Relaxed structures from a DFT study of interstitial Ti in HfO2 (Pca21)

They can include metastable forms and reference structures, such as a clean host or a free molecule. Learned potentials proposed many of the starting structures, and made any amorphous part.

A periodic cell (Hf32O64Ti, charge -2), relaxed in r2SCAN:
97
Lattice="10.4923 0 0 5.2462 -10.0601 0 5.2462 0 -10.1175" pbc="T T T"
Hf 15.955 -8.911 -10.084
Hf 18.503 -6.179 -10.098
Hf 15.869 -3.851 -10.075
Hf 8.076 -1.302 -10.055
Hf 13.284 -1.167 -10.108
Hf 13.131 -6.14 -10.031
Hf 10.606 -3.832 -10.014
Ti 13.201 -8.731 -9.95
O 14.596 -10.005 -8.895
O 19.768 -9.859 -8.862
O 11.542 -7.581 -8.821
O 17.126 -5.226 -8.811
O 11.902 -5.078 -8.77
O 9.265 -4.901 -8.826
O 14.512 -4.839 -8.815
O 11.943 -0.189 -8.832
O 6.66 -0.105 -8.821
O 16.497 -7.88 -8.307
O 8.667 -7.276 -8.315
O 13.885 -7.28 -8.306
O 5.982 -2.825 -8.3
O 11.21 -2.801 -8.26
O 8.602 -2.266 -8.294
O 13.847 -2.163 -8.296
Hf 18.209 -8.908 -7.574
Hf 15.532 -6.235 -7.58
Hf 5.095 -1.11 -7.571
Hf 10.377 -6.385 -7.498
Hf 7.693 -3.91 -7.54
Hf 12.962 -3.815 -7.536
Hf 10.301 -1.167 -7.544
Hf 12.683 -8.834 -7.34
O 9.044 -9.943 -6.317
O 14.293 -9.892 -6.32
O 6.447 -5.25 -6.291
O 11.732 -5.272 -6.274
O 9.101 -4.855 -6.31
O 14.341 -4.833 -6.295
O 11.697 -0.21 -6.326
O 6.513 -0.392 -6.207
O 7.176 -7.906 -5.801
O 15.017 -7.208 -5.803
O 4.528 -2.213 -5.773
O 9.757 -7.133 -5.662
O 7.201 -2.94 -5.716
O 12.394 -2.888 -5.737
O 9.783 -2.194 -5.738
O 12.466 -7.883 -5.508
Hf 10.658 -8.875 -5.125
Hf 15.865 -8.907 -5.117
Hf 8.017 -6.191 -5.037
Hf 13.327 -6.16 -4.976
Hf 5.426 -3.861 -5.023
Hf 10.647 -3.904 -5.036
Hf 8.043 -1.2 -5.007
Hf 13.283 -1.21 -5.035
O 9.251 -9.896 -3.824
O 14.522 -9.878 -3.8
O 9.271 -4.828 -3.759
O 6.644 -0.174 -3.755
O 11.857 -0.233 -3.811
O 6.676 -5.209 -3.726
O 11.907 -5.21 -3.749
O 14.571 -4.857 -3.747
O 5.911 -7.88 -3.432
O 8.573 -7.202 -3.305
O 5.958 -2.812 -3.251
O 11.159 -7.874 -3.175
O 13.839 -7.185 -3.199
O 11.175 -2.855 -3.234
O 3.322 -2.199 -3.242
O 8.578 -2.161 -3.179
Hf 7.653 -8.864 -2.656
Hf 12.897 -8.851 -2.538
Hf 5.13 -6.269 -2.456
Hf 10.242 -6.233 -2.474
Hf 12.921 -3.863 -2.499
Hf 7.668 -3.83 -2.468
Hf 10.321 -1.162 -2.514
Hf 5.064 -1.138 -2.53
O 9.065 -9.877 -1.27
O 14.29 -9.882 -1.297
O 6.91 -7.565 -1.191
O 11.626 -5.237 -1.214
O 6.341 -5.082 -1.205
O 3.755 -4.837 -1.231
O 9.022 -4.833 -1.228
O 6.454 -0.208 -1.247
O 1.254 -0.074 -1.244
O 4.407 -7.191 -0.756
O 4.527 -2.204 -0.751
O 12.362 -7.858 -0.726
O 9.604 -7.283 -0.718
O 12.349 -2.881 -0.739
O 7.157 -2.826 -0.672
O 9.804 -2.145 -0.693
Hf 5.31 -8.847 -0.047

A periodic cell (Hf64O128Ti, charge +4), relaxed in r2SCAN:
193
Lattice="0 10.0601 10.1175 0 10.0601 -10.1175 -10.4923 10.0601 0" pbc="T T T"
O -0.947 10.164 -8.866
O -6.478 15.31 -8.865
O -3.827 14.874 -8.843
O -7.151 17.941 -8.328
O -1.925 12.647 -8.222
Hf -5.502 14.006 -7.582
Hf -8.045 16.264 -7.628
Hf -0.169 8.603 -7.469
Hf -3.373 11.272 -7.453
Ti -0.644 11.413 -7.456
O -9.774 20.37 -6.55
O -1.789 10.187 -6.506
O -4.065 14.907 -6.316
O -6.705 15.32 -6.313
O -6.806 20.206 -6.278
O -0.692 12.744 -6
O -8.75 17.507 -5.981
O -6.008 12.935 -5.829
O -3.346 17.258 -5.791
O -5.962 17.895 -5.757
O -0.797 7.879 -5.725
O -3.481 12.296 -5.702
O -8.57 22.329 -5.702
Hf -7.724 13.907 -5.07
Hf -2.565 8.869 -5.016
Hf -2.491 13.943 -5.047
Hf -10.349 16.231 -5.03
Hf -5.073 16.24 -5.032
Hf -5.246 11.318 -4.903
Hf -7.62 18.831 -4.931
Hf -10.263 21.474 -4.691
O -1.186 10.182 -3.871
O -9.018 20.008 -3.884
O -1.197 5.213 -3.781
O -3.843 9.905 -3.764
O -9.081 14.9 -3.792
O -3.809 14.866 -3.783
O -6.458 15.249 -3.782
O -1.231 15.256 -3.806
O -3.808 19.912 -3.776
O -9.079 24.946 -3.787
O -6.483 10.186 -3.746
O -6.394 20.255 -3.749
O -7.09 12.825 -3.353
O -1.737 12.778 -3.447
O -1.922 7.87 -3.259
O -9.72 17.304 -3.322
O -1.908 17.923 -3.276
O -7.104 22.945 -3.279
O -4.509 12.256 -3.181
O -4.521 17.228 -3.247
O -7.113 17.889 -3.213
O -9.67 22.35 -3.043
Hf -8.022 11.2 -2.56
Hf -0.177 3.826 -2.514
Hf -2.792 6.192 -2.525
Hf -5.414 8.851 -2.496
Hf -0.179 8.852 -2.54
Hf -2.789 11.229 -2.517
Hf -5.42 13.926 -2.487
Hf -0.178 13.985 -2.478
Hf -8.047 16.219 -2.498
Hf -2.792 16.271 -2.514
Hf -5.348 18.909 -2.491
Hf -7.929 21.288 -2.47
O -1.426 5.192 -1.268
O -4.018 9.863 -1.257
O -1.393 10.239 -1.309
O -9.295 14.902 -1.259
O -4.037 14.918 -1.261
O -6.67 15.261 -1.26
O -1.414 15.26 -1.273
O -9.251 19.907 -1.324
O -3.996 19.906 -1.251
O -9.264 24.938 -1.259
O -6.648 10.252 -1.235
O -6.614 20.272 -1.248
O -0.715 7.873 -0.769
O -8.565 12.252 -0.791
O -0.724 17.922 -0.754
O -5.979 22.936 -0.77
O -0.722 2.832 -0.705
O -3.334 7.191 -0.732
O -5.935 7.871 -0.724
O -3.313 12.237 -0.744
O -5.96 12.916 -0.715
O -0.716 12.909 -0.739
O -8.595 17.254 -0.729
O -3.324 17.281 -0.719
O -5.955 17.931 -0.703
O -8.528 22.234 -0.654
O -3.346 22.27 -0.719
O -8.564 27.309 -0.73
Hf -10.225 11.185 -0.173
Hf -5.111 21.259 -0.054
Hf -2.487 3.838 -0.044
Hf -5.062 6.196 -0.009
Hf -7.672 8.873 0.013
Hf -2.461 8.893 -0.008
Hf -5.064 11.224 0.007
Hf -7.685 13.91 0.002
Hf -2.451 13.897 0.034
Hf -10.333 16.285 -0.02
Hf -5.077 16.261 0.017
Hf -7.717 18.941 -0.007
Hf -2.425 18.92 0.014
Hf -10.316 21.278 -0.019
Hf -7.702 23.953 0.013
Hf -10.316 26.299 -0.037
O -1.251 5.169 1.235
O -8.913 10.018 1.201
O -1.217 10.236 1.234
O -9.104 19.906 1.238
O -3.816 9.856 1.276
O -6.376 10.258 1.321
O -9.071 14.922 1.265
O -3.839 14.9 1.265
O -6.46 15.275 1.263
O -1.206 15.277 1.261
O -3.873 19.91 1.287
O -6.478 20.311 1.277
O -9.089 24.951 1.259
O -9.798 12.35 1.748
O -4.699 22.398 1.696
O -9.751 27.302 1.694
O -4.551 7.183 1.806
O -1.921 7.855 1.772
O -4.528 12.251 1.783
O -7.184 12.917 1.794
O -1.923 12.922 1.821
O -9.823 17.221 1.814
O -4.553 17.261 1.805
O -7.209 17.941 1.79
O -1.896 17.926 1.807
O -9.825 22.283 1.789
O -7.219 23.018 1.834
Hf -0.101 4.113 2.507
Hf -2.835 6.227 2.529
Hf -5.422 8.864 2.545
Hf -0.192 8.882 2.516
Hf -2.81 11.235 2.533
Hf -5.414 13.909 2.525
Hf -0.172 13.906 2.534
Hf -2.825 16.232 2.531
Hf -8.027 16.28 2.547
Hf -5.515 18.885 2.545
Hf -8.083 21.295 2.521
Hf -7.958 11.249 2.571
O -1.418 5.161 3.779
O -4.102 9.886 3.811
O -1.455 10.23 3.78
O -9.295 14.937 3.815
O -4.048 14.901 3.792
O -6.666 15.258 3.792
O -1.432 15.299 3.804
O -9.349 19.94 3.774
O -6.795 20.304 3.83
O -9.293 25.035 3.798
O -4.32 19.998 3.885
O -0.735 7.868 4.325
O -3.336 12.228 4.349
O -5.966 12.861 4.285
O -0.719 12.931 4.341
O -8.61 17.267 4.325
O -3.392 17.302 4.289
O -6.025 17.897 4.308
O -8.632 22.324 4.314
Hf -10.343 21.292 5.049
Hf -2.467 8.886 5.053
Hf -5.068 11.242 5.103
Hf -7.661 13.924 5.086
Hf -2.456 13.903 5.064
Hf -10.322 16.309 5.102
Hf -5.089 16.256 5.059
Hf -7.741 18.93 5.065
O -1.216 10.239 6.32
O -3.826 14.905 6.323
O -6.437 15.263 6.328
O -9.097 19.928 6.295
O -4.519 17.277 6.833
O -4.511 12.222 6.871
O -1.911 12.912 6.874
O -9.779 17.244 6.873
O -7.156 17.916 6.868
O -9.776 22.276 6.882
Hf -0.186 8.862 7.561
Hf -2.777 11.222 7.59
Hf -5.402 13.91 7.594
Hf -8.01 16.255 7.606
O -9.245 19.877 8.789
O -1.38 10.241 8.864
O -4.015 14.87 8.861
O -6.635 15.258 8.852

A periodic cell (Hf64O128Ti, charge +2, atomic moments summing to 1.8 μB), relaxed in r2SCAN:
193
Lattice="0 10.0601 10.1175 0 10.0601 -10.1175 -10.4923 10.0601 0" pbc="T T T"
O -3.821 14.903 -8.851
O -6.439 15.284 -8.853
O -1.123 10.196 -8.818
O -1.915 12.901 -8.327
O -7.12 17.909 -8.289
Hf -2.798 11.25 -7.554
Hf -5.412 13.916 -7.584
Hf -8.033 16.242 -7.572
Hf -0.231 8.818 -7.501
O -1.467 10.227 -6.285
O -4.036 14.909 -6.321
O -6.662 15.28 -6.32
O -9.354 19.97 -6.325
O -0.74 7.86 -5.763
O -3.347 12.238 -5.768
O -5.952 12.921 -5.778
O -0.74 12.912 -5.79
O -8.604 17.286 -5.802
O -3.341 17.281 -5.794
O -5.957 17.932 -5.761
O -8.654 22.341 -5.623
Hf -5.084 11.239 -5.054
Hf -7.69 13.909 -5.053
Hf -2.459 13.925 -5.051
Hf -2.496 8.869 -5.029
Hf -10.32 16.24 -5.044
Hf -5.07 16.254 -5.044
Hf -7.695 18.926 -5.036
Hf -10.401 21.31 -4.99
O -1.196 5.212 -3.785
O -3.854 9.872 -3.792
O -1.237 10.231 -3.773
O -6.476 10.25 -3.792
O -9.073 14.908 -3.797
O -3.841 14.892 -3.785
O -6.45 15.267 -3.796
O -1.219 15.276 -3.789
O -9.088 19.934 -3.805
O -3.832 19.934 -3.788
O -6.454 20.315 -3.805
O -9.084 24.959 -3.79
O -7.15 12.911 -3.255
O -1.898 12.9 -3.277
O -9.773 17.277 -3.266
O -7.151 17.962 -3.256
O -7.156 22.986 -3.251
O -1.91 7.885 -3.235
O -4.534 12.225 -3.234
O -4.536 17.264 -3.244
O -1.919 17.947 -3.242
O -9.817 22.268 -3.186
Hf -8.087 11.214 -2.65
Hf -2.766 11.223 -2.554
Hf -8.044 16.299 -2.555
Hf -0.167 3.852 -2.52
Hf -2.784 6.207 -2.516
Hf -5.422 8.879 -2.529
Hf -0.153 8.896 -2.523
Hf -5.409 13.9 -2.524
Hf -0.168 13.916 -2.51
Hf -2.798 16.264 -2.531
Hf -5.399 18.966 -2.524
Hf -8.034 21.298 -2.528
O -1.4 5.222 -1.264
O -3.985 9.837 -1.267
O -6.744 10.253 -1.259
O -1.386 10.265 -1.256
O -4.035 14.897 -1.256
O -9.278 14.959 -1.277
O -6.617 15.339 -1.3
O -1.403 15.299 -1.266
O -9.259 19.929 -1.27
O -4.029 19.934 -1.257
O -6.644 20.32 -1.274
O -9.275 24.963 -1.266
O -5.935 7.858 -0.754
O -3.241 12.291 -0.785
O -8.645 12.396 -0.826
O -8.588 27.302 -0.763
O -0.707 2.864 -0.723
O -3.302 7.193 -0.712
O -0.667 7.897 -0.729
O -6.003 12.873 -0.663
O -0.672 12.951 -0.696
O -8.546 17.263 -0.716
O -3.308 17.265 -0.717
O -5.928 17.967 -0.716
O -0.7 17.955 -0.718
O -8.545 22.295 -0.718
O -3.328 22.307 -0.729
O -5.937 22.987 -0.712
Hf -2.448 3.86 0.001
Hf -5.045 6.181 0
Hf -2.388 8.864 0.008
Hf -10.375 11.241 0.026
Hf -2.41 13.962 0.009
Hf -7.709 14.169 -0.047
Hf -10.324 16.29 0.015
Hf -5.035 16.301 0.001
Hf -2.439 18.945 0.017
Hf -7.677 18.96 0.001
Hf -10.29 21.305 0.002
Hf -5.057 21.303 0.009
Hf -7.687 23.978 0.005
Hf -10.321 26.324 -0.01
Hf -7.648 8.714 0.056
Hf -4.761 11.231 0.053
Ti -7.34 11.471 0.265
O -8.779 10.122 1.167
O -6.172 10.102 1.189
O -1.201 5.218 1.265
O -3.64 9.919 1.296
O -1.118 10.246 1.284
O -9.067 14.937 1.271
O -3.82 14.911 1.27
O -6.45 15.284 1.25
O -1.189 15.303 1.274
O -9.032 19.948 1.259
O -3.786 19.952 1.275
O -6.423 20.31 1.263
O -9.073 24.993 1.264
O -7.182 12.859 1.736
O -9.724 27.422 1.742
O -4.5 7.218 1.779
O -1.872 7.866 1.801
O -4.46 12.267 1.825
O -1.886 12.932 1.794
O -9.766 17.276 1.807
O -4.528 17.27 1.808
O -1.922 17.929 1.829
O -7.15 17.953 1.816
O -9.758 22.31 1.812
O -4.535 22.296 1.821
O -7.153 22.991 1.813
O -9.807 12.266 1.851
Hf -0.189 3.875 2.546
Hf -2.781 6.207 2.533
Hf -0.141 8.887 2.537
Hf -5.401 13.926 2.523
Hf -0.158 13.915 2.529
Hf -2.797 16.249 2.545
Hf -5.407 18.955 2.531
Hf -8.022 21.302 2.53
Hf -5.348 8.848 2.582
Hf -2.705 11.267 2.591
Hf -8.04 16.3 2.558
Hf -8.128 11.31 2.812
O -1.42 5.224 3.801
O -4.028 9.894 3.807
O -6.681 10.213 3.783
O -1.395 10.232 3.819
O -9.283 14.903 3.8
O -4.049 14.884 3.793
O -6.647 15.274 3.779
O -1.414 15.272 3.804
O -9.268 19.933 3.781
O -4.058 19.932 3.806
O -6.654 20.309 3.795
O -9.282 24.965 3.795
O -0.704 7.883 4.349
O -6.017 12.864 4.26
O -0.723 12.898 4.309
O -3.34 17.249 4.34
O -8.578 17.258 4.347
O -5.955 17.94 4.33
O -3.329 12.245 4.371
O -8.572 22.286 4.351
Hf -7.687 18.938 5.044
Hf -10.329 21.285 5.038
Hf -2.443 8.875 5.083
Hf -5.067 11.239 5.069
Hf -2.445 13.92 5.081
Hf -7.682 13.971 5.09
Hf -10.334 16.267 5.076
Hf -5.071 16.267 5.062
O -1.207 10.256 6.343
O -3.827 14.917 6.323
O -6.451 15.278 6.315
O -9.097 19.907 6.288
O -9.79 22.302 6.82
O -4.537 12.241 6.859
O -1.907 12.924 6.878
O -9.788 17.263 6.875
O -4.531 17.283 6.86
O -7.155 17.944 6.857
Hf -0.172 8.889 7.605
Hf -2.793 11.235 7.596
Hf -5.414 13.913 7.604
Hf -8.039 16.256 7.575
O -4.025 14.901 8.85
O -6.655 15.278 8.846
O -9.331 20.015 8.829
O -1.435 10.263 8.886

A periodic cell (Hf64O128Ti), relaxed in r2SCAN:
193
Lattice="0 10.0601 10.1175 0 10.0601 -10.1175 -10.4923 10.0601 0" pbc="T T T"
O -6.459 15.262 -8.865
O -1.212 10.228 -8.839
O -3.84 14.894 -8.841
O -1.911 12.897 -8.325
O -7.122 17.878 -8.271
Hf -0.17 8.882 -7.581
Hf -2.802 11.231 -7.581
Hf -5.422 13.906 -7.591
Hf -8.055 16.227 -7.574
O -1.428 10.239 -6.318
O -4.041 14.896 -6.322
O -6.666 15.265 -6.333
O -9.314 19.936 -6.287
O -6.646 20.252 -6.269
O -0.71 7.873 -5.795
O -3.336 12.229 -5.784
O -5.954 12.904 -5.81
O -0.724 12.909 -5.792
O -8.578 17.253 -5.782
O -3.325 17.265 -5.776
O -5.948 17.922 -5.747
O -8.628 22.324 -5.711
Hf -2.459 8.873 -5.059
Hf -5.082 11.23 -5.063
Hf -7.703 13.908 -5.074
Hf -2.459 13.912 -5.058
Hf -5.068 16.245 -5.046
Hf -10.332 16.252 -5.047
Hf -7.699 18.907 -5.012
Hf -10.357 21.304 -5.023
O -1.176 5.188 -3.779
O -3.836 9.867 -3.803
O -6.454 10.233 -3.808
O -1.221 10.236 -3.792
O -9.052 14.912 -3.795
O -3.829 14.897 -3.791
O -6.447 15.279 -3.802
O -1.214 15.274 -3.793
O -9.076 19.942 -3.785
O -3.824 19.934 -3.786
O -6.446 20.309 -3.774
O -9.085 24.959 -3.796
O -1.906 7.873 -3.261
O -4.538 12.231 -3.266
O -7.131 12.912 -3.336
O -1.913 12.903 -3.268
O -9.774 17.296 -3.279
O -7.164 22.975 -3.261
O -4.53 17.268 -3.244
O -1.896 17.949 -3.233
O -7.155 17.959 -3.229
O -9.803 22.285 -3.22
Hf -8.073 11.272 -2.617
Hf -0.129 3.812 -2.486
Hf -2.786 6.201 -2.527
Hf -5.425 8.876 -2.527
Hf -0.167 8.9 -2.53
Hf -2.802 11.227 -2.54
Hf -5.44 13.897 -2.531
Hf -0.183 13.912 -2.521
Hf -8.058 16.288 -2.533
Hf -2.798 16.265 -2.531
Hf -5.406 18.953 -2.514
Hf -8.039 21.296 -2.522
O -1.438 5.234 -1.257
O -4.001 9.83 -1.273
O -6.64 10.199 -1.25
O -1.412 10.265 -1.268
O -4.06 14.894 -1.263
O -9.341 15.048 -1.283
O -6.649 15.308 -1.294
O -1.425 15.283 -1.265
O -9.284 19.94 -1.269
O -4.038 19.929 -1.26
O -6.66 20.313 -1.262
O -9.298 24.949 -1.269
O -8.841 12.579 -1.056
O -3.35 12.263 -0.767
O -6.103 12.827 -0.776
O -8.615 27.304 -0.772
O -0.811 2.876 -0.742
O -3.317 7.186 -0.712
O -5.936 7.82 -0.748
O -0.704 7.912 -0.734
O -0.717 12.924 -0.718
O -8.574 17.298 -0.711
O -3.319 17.256 -0.718
O -5.94 17.959 -0.708
O -0.688 17.965 -0.706
O -8.578 22.292 -0.722
O -3.356 22.295 -0.731
O -5.961 22.97 -0.73
Hf -2.48 3.868 -0.005
Hf -5.062 6.173 0.008
Hf -2.444 8.882 -0.002
Hf -5.001 11.192 0.016
Hf -10.402 11.289 0.03
Hf -2.463 13.918 -0.005
Hf -7.747 14.061 -0.032
Hf -10.357 16.306 0.018
Hf -5.067 16.277 0
Hf -2.45 18.939 0.01
Hf -7.695 18.958 0.006
Hf -10.323 21.297 -0.005
Hf -5.075 21.293 0.001
Hf -7.703 23.972 -0.004
Hf -10.333 26.314 -0.005
Hf -7.644 8.737 0.066
Ti -7.705 11.374 0.124
O -1.224 5.215 1.268
O -8.984 9.935 1.281
O -3.785 9.86 1.286
O -6.389 10.171 1.296
O -1.197 10.248 1.263
O -9.105 14.931 1.272
O -3.842 14.899 1.259
O -6.467 15.294 1.255
O -1.217 15.28 1.265
O -9.077 19.937 1.254
O -3.827 19.929 1.263
O -6.447 20.309 1.267
O -9.09 24.962 1.256
O -7.181 12.848 1.694
O -4.525 7.193 1.808
O -1.902 7.869 1.796
O -4.524 12.238 1.797
O -9.761 12.276 1.773
O -1.925 12.911 1.784
O -9.785 17.279 1.821
O -4.536 17.264 1.806
O -1.91 17.934 1.814
O -7.167 17.953 1.816
O -9.79 22.294 1.798
O -4.539 22.29 1.803
O -7.165 22.972 1.794
O -9.755 27.353 1.776
Hf -0.18 3.862 2.53
Hf -2.792 6.2 2.537
Hf -0.176 8.89 2.529
Hf -2.787 11.239 2.544
Hf -5.439 13.903 2.508
Hf -0.188 13.904 2.521
Hf -8.052 16.282 2.544
Hf -2.803 16.254 2.533
Hf -5.42 18.945 2.529
Hf -8.038 21.291 2.52
Hf -5.387 8.854 2.572
Hf -8.033 11.205 2.715
O -1.422 5.215 3.798
O -4.036 9.875 3.81
O -1.425 10.231 3.791
O -9.294 14.903 3.796
O -4.063 14.886 3.783
O -6.672 15.258 3.777
O -1.43 15.269 3.8
O -9.279 19.917 3.78
O -4.046 19.925 3.791
O -6.665 20.299 3.787
O -9.307 24.956 3.791
O -0.708 7.883 4.337
O -3.344 12.235 4.344
O -6.004 12.862 4.273
O -0.739 12.889 4.286
O -8.577 17.252 4.349
O -3.332 17.252 4.334
O -5.956 17.931 4.326
O -8.58 22.291 4.296
Hf -10.333 21.281 5.016
Hf -2.441 8.877 5.08
Hf -5.07 11.229 5.075
Hf -7.701 13.938 5.069
Hf -2.445 13.906 5.074
Hf -10.332 16.267 5.067
Hf -5.07 16.258 5.057
Hf -7.693 18.938 5.058
O -1.197 10.242 6.323
O -3.822 14.904 6.32
O -6.449 15.265 6.307
O -9.095 19.903 6.317
O -9.797 22.315 6.717
O -7.157 17.925 6.849
O -4.54 12.24 6.857
O -1.908 12.906 6.862
O -9.796 17.265 6.868
O -4.535 17.264 6.858
Hf -0.148 8.906 7.615
Hf -2.792 11.238 7.595
Hf -5.426 13.911 7.591
Hf -8.052 16.257 7.578
O -1.427 10.234 8.847
O -4.048 14.892 8.849
O -6.674 15.262 8.837
O -9.229 20.084 8.894

A periodic cell (Hf64O128Ti, charge -2), relaxed in r2SCAN:
193
Lattice="0 10.0601 10.1175 0 10.0601 -10.1175 -10.4923 10.0601 0" pbc="T T T"
O -1.318 10.22 -8.913
O -3.853 14.922 -8.859
O -6.468 15.301 -8.851
O -9.221 20.134 -8.77
O -1.907 12.927 -8.348
O -7.197 17.973 -8.272
Ti -0.357 11.54 -7.662
Hf -2.935 11.2 -7.576
Hf -5.424 13.932 -7.6
Hf -8.043 16.262 -7.567
Hf -0.189 8.844 -7.527
O -1.428 10.205 -6.354
O -4.016 14.889 -6.337
O -6.636 15.261 -6.322
O -9.148 19.642 -6.196
O -0.678 12.889 -5.918
O -0.723 7.825 -5.751
O -3.351 12.225 -5.767
O -5.949 12.904 -5.805
O -3.329 17.258 -5.778
O -5.932 17.912 -5.785
O -8.521 17.145 -5.709
O -8.438 22.257 -5.587
Hf -7.686 13.908 -5.063
Hf -2.409 13.903 -5.09
Hf -10.203 21.22 -5.083
Hf -2.445 8.896 -5.048
Hf -5.086 11.239 -5.04
Hf -10.296 16.241 -5.043
Hf -5.057 16.234 -5.048
Hf -7.652 18.896 -5.025
O -1.21 5.211 -3.81
O -3.83 9.879 -3.784
O -6.451 10.228 -3.801
O -1.206 10.231 -3.811
O -9.065 14.877 -3.78
O -3.805 14.889 -3.806
O -6.442 15.258 -3.777
O -1.186 15.256 -3.814
O -3.825 19.931 -3.803
O -6.439 20.296 -3.775
O -9.062 24.981 -3.776
O -9.044 19.909 -3.729
O -7.14 12.879 -3.301
O -1.902 12.902 -3.295
O -4.539 17.256 -3.253
O -1.92 17.927 -3.269
O -1.925 7.891 -3.232
O -4.551 12.231 -3.227
O -9.798 17.25 -3.232
O -7.147 17.911 -3.198
O -9.765 22.314 -3.204
O -7.148 23.008 -3.196
Hf -0.184 3.862 -2.55
Hf -8.045 11.216 -2.576
Hf -2.799 6.212 -2.525
Hf -5.43 8.887 -2.507
Hf -0.167 8.899 -2.535
Hf -2.79 11.239 -2.542
Hf -5.452 13.899 -2.484
Hf -0.166 13.912 -2.526
Hf -8.046 16.236 -2.495
Hf -2.805 16.257 -2.525
Hf -5.416 18.931 -2.512
Hf -8.048 21.318 -2.52
O -1.435 5.247 -1.283
O -4.045 9.877 -1.263
O -6.67 10.256 -1.274
O -1.424 10.267 -1.276
O -4.067 14.902 -1.265
O -1.436 15.268 -1.277
O -4.045 19.939 -1.279
O -6.669 20.31 -1.263
O -9.294 24.968 -1.255
O -9.344 14.911 -1.246
O -6.72 15.241 -1.226
O -9.298 19.951 -1.247
O -8.559 12.25 -0.899
O -0.798 2.867 -0.833
O -3.352 7.227 -0.718
O -5.993 7.91 -0.699
O -0.722 7.929 -0.712
O -3.34 12.243 -0.733
O -5.984 12.912 -0.676
O -0.716 12.922 -0.723
O -8.594 17.303 -0.739
O -3.352 17.257 -0.724
O -5.963 17.949 -0.696
O -0.725 17.925 -0.746
O -8.577 22.298 -0.691
O -3.361 22.302 -0.746
O -5.968 22.992 -0.713
O -8.569 27.322 -0.692
Hf -10.315 11.308 -0.126
Hf -2.462 3.858 -0.005
Hf -5.089 6.223 0.003
Hf -7.736 8.934 0.046
Hf -2.464 8.909 -0.003
Hf -5.093 11.231 0.009
Hf -2.46 13.917 -0.002
Hf -10.322 16.319 -0.01
Hf -5.1 16.253 0.015
Hf -7.717 18.974 -0.005
Hf -2.453 18.952 0.004
Hf -10.33 21.304 0.001
Hf -5.098 21.295 -0.022
Hf -7.706 23.99 0.007
Hf -10.318 26.336 0.012
Hf -7.801 13.823 0.129
O -1.256 5.301 1.219
O -6.468 10.23 1.248
O -9.024 15.114 1.248
O -3.933 19.876 1.241
O -3.845 9.88 1.262
O -1.226 10.268 1.251
O -3.827 14.902 1.262
O -6.438 15.278 1.294
O -1.208 15.271 1.251
O -9.095 19.948 1.262
O -6.496 20.343 1.261
O -9.085 24.956 1.271
O -9.55 12.694 1.364
O -4.587 22.329 1.745
O -4.559 7.216 1.807
O -1.946 7.925 1.822
O -4.538 12.233 1.807
O -1.925 12.918 1.799
O -4.563 17.245 1.835
O -9.801 17.321 1.831
O -1.917 17.905 1.79
O -7.174 17.981 1.8
O -9.801 22.292 1.814
O -7.188 23.006 1.819
O -9.752 27.321 1.794
O -7.121 12.94 1.901
Hf -0.143 4.049 2.491
Hf -2.817 6.231 2.521
Hf -5.435 8.906 2.534
Hf -0.185 8.913 2.531
Hf -2.805 11.238 2.527
Hf -5.4 13.922 2.547
Hf -0.178 13.921 2.521
Hf -2.799 16.261 2.536
Hf -5.437 18.955 2.52
Hf -8.048 21.306 2.525
Hf -8 16.315 2.56
Hf -8.084 11.286 2.704
O -1.401 5.284 3.79
O -4.023 9.863 3.788
O -6.602 10.241 3.818
O -1.422 10.26 3.782
O -9.23 14.91 3.815
O -4.02 14.905 3.804
O -6.626 15.305 3.813
O -1.41 15.266 3.776
O -9.287 19.941 3.782
O -4.08 19.893 3.831
O -6.672 20.312 3.789
O -9.281 24.922 3.791
O -3.328 12.229 4.328
O -0.713 12.914 4.317
O -3.329 17.261 4.349
O -5.971 17.939 4.333
O -8.57 22.288 4.338
O -0.696 7.909 4.352
O -5.906 12.948 4.378
O -8.58 17.282 4.358
Hf -2.454 13.918 5.046
Hf -10.331 21.299 5.045
Hf -2.45 8.888 5.051
Hf -5.074 11.227 5.061
Hf -7.657 13.953 5.107
Hf -10.31 16.282 5.074
Hf -5.063 16.275 5.063
Hf -7.695 18.955 5.059
O -1.21 10.24 6.295
O -3.824 14.909 6.325
O -6.437 15.294 6.343
O -9.096 19.919 6.305
O -1.928 12.908 6.818
O -9.801 22.295 6.819
O -4.549 12.236 6.868
O -9.793 17.261 6.883
O -4.554 17.273 6.881
O -7.173 17.952 6.872
Hf -0.187 8.887 7.584
Hf -2.802 11.242 7.575
Hf -5.41 13.919 7.603
Hf -8.044 16.284 7.618
O -1.438 10.22 8.788
O -4.051 14.924 8.856
O -6.663 15.293 8.863
O -9.249 19.858 8.856
